Relaxed structures: HfIrRh2

In HfIrRh2, every Rh atom was replaced by Cu, Ag or Au. Each began in the structure of HfIrRh2, and the atoms and the lattice relaxed within its symmetry.

HfIrRh2 (P4/mmm), relaxed in rev-vdW-DF2 (VASP):
{"group": "P4/mmm", "cell": {"a": 3.928, "c": 3.923}, "sites": [["Hf", "1a", 0, 0, 0], ["Ir", "1c", 0.5, 0.5, 0], ["Rh", "2e", 0, 0.5, 0.5]]}

HfIrRh2 (P4/mmm), relaxed in vdW-DF3-opt2 (Quantum ESPRESSO):
{"group": "P4/mmm", "cell": {"a": 3.923, "c": 3.92}, "sites": [["Hf", "1a", 0, 0, 0], ["Ir", "1c", 0.5, 0.5, 0], ["Rh", "2e", 0, 0.5, 0.5]]}

HfIrRh2 (P4/mmm), relaxed in rSCAN (GPAW):
{"group": "P4/mmm", "cell": {"a": 3.929, "c": 3.932}, "sites": [["Hf", "1a", 0, 0, 0], ["Ir", "1c", 0.5, 0.5, 0], ["Rh", "2e", 0, 0.5, 0.5]]}

HfIrCu2 (P4/mmm), relaxed in PBEsol (our DFT code) (doubtful: two programs disagree under PBEsol):
{"group": "P4/mmm", "cell": {"a": 3.796, "c": 3.962}, "sites": [["Cu", "2e", 0, 0.5, 0.5], ["Hf", "1a", 0, 0, 0], ["Ir", "1c", 0.5, 0.5, 0]]}

HfIrCu2 (P4/mmm), relaxed in rev-vdW-DF2 (VASP):
{"group": "P4/mmm", "cell": {"a": 3.81, "c": 4.021}, "sites": [["Cu", "2e", 0, 0.5, 0.5], ["Hf", "1a", 0, 0, 0], ["Ir", "1c", 0.5, 0.5, 0]]}

HfIrCu2 (P4/mmm), relaxed in vdW-DF3-opt2 (Quantum ESPRESSO):
{"group": "P4/mmm", "cell": {"a": 3.803, "c": 3.984}, "sites": [["Cu", "2e", 0, 0.5, 0.5], ["Hf", "1a", 0, 0, 0], ["Ir", "1c", 0.5, 0.5, 0]]}

HfIrCu2 (P4/mmm), relaxed in rSCAN (GPAW):
{"group": "P4/mmm", "cell": {"a": 3.805, "c": 4.017}, "sites": [["Cu", "2e", 0, 0.5, 0.5], ["Hf", "1a", 0, 0, 0], ["Ir", "1c", 0.5, 0.5, 0]]}

HfIrAg2 (P4/mmm), relaxed in PBEsol (our DFT code):
{"group": "P4/mmm", "cell": {"a": 3.821, "c": 4.59}, "sites": [["Ag", "2e", 0, 0.5, 0.5], ["Hf", "1a", 0, 0, 0], ["Ir", "1c", 0.5, 0.5, 0]]}

HfIrAg2 (P4/mmm), relaxed in rev-vdW-DF2 (VASP):
{"group": "P4/mmm", "cell": {"a": 3.833, "c": 4.66}, "sites": [["Ag", "2e", 0, 0.5, 0.5], ["Hf", "1a", 0, 0, 0], ["Ir", "1c", 0.5, 0.5, 0]]}

HfIrAg2 (P4/mmm), relaxed in vdW-DF3-opt2 (Quantum ESPRESSO):
{"group": "P4/mmm", "cell": {"a": 3.826, "c": 4.662}, "sites": [["Ag", "2e", 0, 0.5, 0.5], ["Hf", "1a", 0, 0, 0], ["Ir", "1c", 0.5, 0.5, 0]]}

HfIrAg2 (P4/mmm), relaxed in rSCAN (GPAW):
{"group": "P4/mmm", "cell": {"a": 3.831, "c": 4.682}, "sites": [["Ag", "2e", 0, 0.5, 0.5], ["Hf", "1a", 0, 0, 0], ["Ir", "1c", 0.5, 0.5, 0]]}

HfIrAu2 (P4/mmm), relaxed in PBEsol (our DFT code):
{"group": "P4/mmm", "cell": {"a": 4.031, "c": 4.108}, "sites": [["Au", "2e", 0, 0.5, 0.5], ["Hf", "1a", 0, 0, 0], ["Ir", "1c", 0.5, 0.5, 0]]}

HfIrAu2 (P4/mmm), relaxed in rev-vdW-DF2 (VASP):
{"group": "P4/mmm", "cell": {"a": 4.052, "c": 4.145}, "sites": [["Au", "2e", 0, 0.5, 0.5], ["Hf", "1a", 0, 0, 0], ["Ir", "1c", 0.5, 0.5, 0]]}

HfIrAu2 (P4/mmm), relaxed in vdW-DF3-opt2 (Quantum ESPRESSO):
{"group": "P4/mmm", "cell": {"a": 4.046, "c": 4.14}, "sites": [["Au", "2e", 0, 0.5, 0.5], ["Hf", "1a", 0, 0, 0], ["Ir", "1c", 0.5, 0.5, 0]]}

HfIrAu2 (P4/mmm), relaxed in rSCAN (GPAW):
{"group": "P4/mmm", "cell": {"a": 4.05, "c": 4.177}, "sites": [["Au", "2e", 0, 0.5, 0.5], ["Hf", "1a", 0, 0, 0], ["Ir", "1c", 0.5, 0.5, 0]]}

HfIrCu2 (P4/mmm), held on the lattice of HfIrRh2, relaxed in r2SCAN (our DFT code):
{"group": "P4/mmm", "cell": {"a": 3.924, "c": 3.926}, "sites": [["Cu", "2e", 0, 0.5, 0.5], ["Hf", "1a", 0, 0, 0], ["Ir", "1c", 0.5, 0.5, 0]]}

HfIrCu2 (P4/mmm), held on the lattice of HfIrRh2, relaxed in PBEsol (our DFT code):
{"group": "P4/mmm", "cell": {"a": 3.909, "c": 3.896}, "sites": [["Cu", "2e", 0, 0.5, 0.5], ["Hf", "1a", 0, 0, 0], ["Ir", "1c", 0.5, 0.5, 0]]}

HfIrCu2 (P4/mmm), held on the lattice of HfIrRh2, relaxed in rev-vdW-DF2 (VASP):
{"group": "P4/mmm", "cell": {"a": 3.928, "c": 3.923}, "sites": [["Cu", "2e", 0, 0.5, 0.5], ["Hf", "1a", 0, 0, 0], ["Ir", "1c", 0.5, 0.5, 0]]}

HfIrCu2 (P4/mmm), held on the lattice of HfIrRh2, relaxed in vdW-DF3-opt2 (Quantum ESPRESSO):
{"group": "P4/mmm", "cell": {"a": 3.923, "c": 3.92}, "sites": [["Cu", "2e", 0, 0.5, 0.5], ["Hf", "1a", 0, 0, 0], ["Ir", "1c", 0.5, 0.5, 0]]}

HfIrCu2 (P4/mmm), held on the lattice of HfIrRh2, relaxed in rSCAN (GPAW):
{"group": "P4/mmm", "cell": {"a": 3.929, "c": 3.932}, "sites": [["Cu", "2e", 0, 0.5, 0.5], ["Hf", "1a", 0, 0, 0], ["Ir", "1c", 0.5, 0.5, 0]]}
